Relaxed structures: H2SeCl

Hydrostatic pressure was applied to H2SeCl. The atoms and the lattice relaxed at each pressure.

H2SeCl (P1), relaxed in rVV10 (our DFT code) (doubtful):
8
Lattice="3.9908 -0.0319 0.0357 0.2606 7.5295 0.7872 2.0122 4.0795 5.5355" pbc="T T T"
Se 1.331 7.946 1.54
Se 1.23 5.628 2.22
H 4.349 1.812 2.504
H 3.981 5.749 3.075
Cl 4.051 2.761 3.385
Cl 2.29 7.395 5.075
H 5.894 4.386 5.41
H 2.588 8.327 5.975

H2SeCl (P1), relaxed in optB86b-vdW (VASP):
8
Lattice="3.9971 0.0869 -0.0534 0.4675 7.5181 0.7877 2.0141 4.1345 5.482" pbc="T T T"
H 0.77 4.256 0.444
Se 1.542 7.923 1.584
Se 1.347 5.63 2.241
H 4.255 1.934 2.378
H 4.077 5.897 2.961
Cl 3.93 2.889 3.242
Cl 2.509 7.448 5.032
H 1.982 4.484 5.277

H2SeCl (P1), relaxed in r2SCAN+D3(BJ) (our DFT code):
8
Lattice="4.0659 -0.0259 0.0369 0.2772 7.5745 0.8003 2.0581 4.1175 5.5245" pbc="T T T"
Se 1.362 7.965 1.59
Se 1.247 5.693 2.2
H 4.125 5.801 3.094
H 4.67 9.4 3.312
Cl 4.099 2.783 3.361
Cl 2.322 7.458 5.09
H 2.04 4.455 5.342
H 2.621 8.402 5.951

H2SeCl (P1), relaxed in HSE06+D3(BJ) (our DFT code):
8
Lattice="4.0325 -0.0215 0.0274 0.2816 7.5339 0.7446 2.0315 4.0497 5.5915" pbc="T T T"
Se 1.36 7.907 1.539
Se 1.259 5.66 2.184
H 4.358 1.818 2.53
H 4.103 5.779 3.064
Cl 4.041 2.76 3.378
Cl 2.291 7.366 5.125
H 1.987 4.355 5.44
H 2.605 8.291 5.993

H2SeCl (P1), at 2 GPa, relaxed in rVV10 (our DFT code):
8
Lattice="3.7691 -0.0189 0.0397 0.2712 7.3354 0.8446 1.9225 4.0463 5.3028" pbc="T T T"
H 0.567 4.169 0.517
Se 1.363 7.784 1.547
Se 1.243 5.466 2.216
H 4.102 1.775 2.352
H 3.761 5.624 3.053
Cl 3.765 2.728 3.23
Cl 2.146 7.282 4.925
H 5.606 4.386 5.131

H2SeCl (P1), at 2 GPa, relaxed in optB86b-vdW (VASP):
8
Lattice="3.7487 -0.0059 0.0333 0.2932 7.2722 0.8379 1.9173 4.0168 5.2662" pbc="T T T"
H 0.579 4.139 0.525
Se 1.405 7.716 1.552
Se 1.253 5.416 2.209
H 4.062 1.765 2.314
H 3.746 5.608 3.029
Cl 3.711 2.72 3.187
Cl 2.145 7.22 4.9
H 1.876 4.367 5.036

H2SeCl (P1), at 2 GPa, relaxed in r2SCAN+D3(BJ) (our DFT code):
8
Lattice="3.7924 0.0454 0.0073 0.3908 7.33 0.8414 1.9588 4.0787 5.236" pbc="T T T"
H 0.67 4.184 0.502
Se 1.483 7.75 1.595
Se 1.277 5.485 2.207
H 4.071 1.831 2.293
H 3.833 5.71 2.992
Cl 3.743 2.794 3.144
Cl 2.309 7.315 4.871
H 1.991 4.449 4.973

H2SeCl (P1), at 2 GPa, relaxed in HSE06+D3(BJ) (our DFT code):
8
Lattice="3.7666 0.0215 0.0114 0.3432 7.3286 0.8513 1.9255 4.0727 5.2456" pbc="T T T"
H 0.639 4.164 0.495
Se 1.411 7.745 1.583
Se 1.247 5.497 2.205
H 4.059 1.828 2.321
H 3.788 5.684 3.01
Cl 3.734 2.781 3.168
Cl 2.239 7.298 4.88
H 1.904 4.428 4.995

H2SeCl (P1), at 4 GPa, relaxed in rVV10 (our DFT code):
8
Lattice="3.6551 -0.0137 0.07 0.2789 7.1448 0.8437 1.9132 3.9541 5.2075" pbc="T T T"
H 0.536 4.084 0.548
Se 1.452 7.603 1.547
Se 1.268 5.292 2.218
H 3.978 1.708 2.29
H 3.658 5.505 3.048
Cl 3.582 2.657 3.162
Cl 2.039 7.113 4.874
H 1.938 4.313 4.966

H2SeCl (P1), at 4 GPa, relaxed in optB86b-vdW (VASP):
8
Lattice="3.6281 -0.0256 0.0669 0.2527 7.0805 0.8373 1.8826 3.9138 5.1583" pbc="T T T"
H 0.507 4.053 0.556
Se 1.421 7.537 1.532
Se 1.239 5.24 2.194
H 3.954 1.674 2.256
H 3.607 5.453 3.029
Cl 3.556 2.624 3.132
Cl 1.986 7.036 4.83
H 1.903 4.26 4.906

H2SeCl (P1), at 4 GPa, relaxed in r2SCAN+D3(BJ) (our DFT code):
8
Lattice="3.655 -0.0459 0.0594 0.2138 7.122 0.8299 1.8644 3.9232 5.146" pbc="T T T"
H 0.462 4.079 0.542
Se 1.34 7.564 1.523
Se 1.202 5.296 2.15
H 3.973 1.663 2.264
H 3.654 5.443 3.033
Cl 3.6 2.613 3.126
Cl 1.947 7.065 4.82
H 1.875 4.271 4.888

H2SeCl (P1), at 4 GPa, relaxed in HSE06+D3(BJ) (our DFT code):
8
Lattice="3.6314 -0.0621 0.0565 0.1791 7.1363 0.8564 1.8306 3.9437 5.1351" pbc="T T T"
H 0.448 4.067 0.539
Se 1.266 7.577 1.524
Se 1.175 5.327 2.153
H 3.957 1.678 2.284
Cl 3.597 2.623 3.135
H 3.616 5.436 3.052
Cl 1.907 7.081 4.812
H 1.779 4.283 4.883

H2SeCl (P1), at 8 GPa, relaxed in rVV10 (our DFT code):
8
Lattice="3.5156 -0.0651 0.0716 0.171 6.8856 0.8171 1.7922 3.7863 5.0518" pbc="T T T"
Se 1.184 0.484 0.637
H 0.405 3.967 0.583
Se 1.244 5.063 2.135
H 3.834 1.559 2.188
H 3.528 5.247 3.008
Cl 3.368 2.496 3.056
H 1.79 4.109 4.803
Cl 1.724 6.839 4.754
